BaPbScTiO6 (F-43m)

BaPbScTiO6 was derived from Sr2ScTiO6 (C2/m) by replacing 50% of the Sr by Ba in an ordered pattern, then replacing Sr by Pb.

The geometry is from r2SCAN (our DFT code, 500 eV cutoff) under symmetry constraints. Values from the hybrid HSE06 (our DFT code) and PBEsol (our DFT code) follow a separate relaxation.

Computing times, on virtual CPUs of a shared AMD EPYC server
Method | k-points | One run
r2SCAN (our DFT code) | 7×7×7 | 86 s on 1 CPU
r2SCAN (VASP) | 7×7×7 | not given
PBEsol (our DFT code) | 7×7×7 | 52 s on 1 CPU
revTPSS (VASP) | 7×7×7 | not given
MS-B86bl (VASP) | 7×7×7 | not given
HSE06 (our DFT code) | 7×7×7 | 2.7 min on 8 CPUs
One run is the wall time to compute the 10-atom cell from scratch, at fixed geometry with those k-points, plus any analysis of its bands, orbitals and charges, which differs between methods.

A machine-learned potential finds that this structure, once disturbed, distorts and gains at least 42 meV per atom. HSE06 tends to make a metal's bands too wide and its moments too large, so a GGA is often nearer to measurement. The density of states is a broadened average over interpolated bands, and can be 20% or more from the value at the Fermi level itself. The spins were started parallel, and another order may lie lower.

data_BaPbScTiO6
_symmetry_space_group_name_H-M 'F-43m'
_symmetry_Int_Tables_number 216
_cell_length_a 8.107
_cell_length_b 8.107
_cell_length_c 8.107
_cell_angle_alpha 90
_cell_angle_beta 90
_cell_angle_gamma 90
loop_
_atom_site_label
_atom_site_fract_x
_atom_site_fract_y
_atom_site_fract_z
O1 0 0 0.2582
Sc1 0 0 0
Ti1 0 0 0.5
Ba1 0.25 0.25 0.25
Pb1 0.25 0.25 0.75

Property | Method and value
Formation energy (eV/atom) | r2SCAN gives −2.809, HSE06 gives −2.584, PBEsol gives −2.648
Spin moment per atom (μB) | r2SCAN gives 0.10, HSE06 gives 0.10, PBEsol gives 0.09
Volume per atom (Å³) | r2SCAN gives 13.32, HSE06 gives 13.24, PBEsol gives 13.09
Density of states at E_F (states/eV per atom) | r2SCAN gives 0.41, HSE06 gives 0.28, PBEsol gives 0.59
Highest phonon at Γ (cm⁻¹) | HSE06 gives 763, PBEsol gives 749

It has no band gap in r2SCAN, and the states at the Fermi level are mainly O p. It has none in HSE06 either. In VASP, r2SCAN converged to another spin state. The hybrid HSE06 in the program VASP has no result, as it failed a test of convergence.

At 0 K, PBEsol finds it unstable, with imaginary vibration at the zone centre (down to 96i cm⁻¹).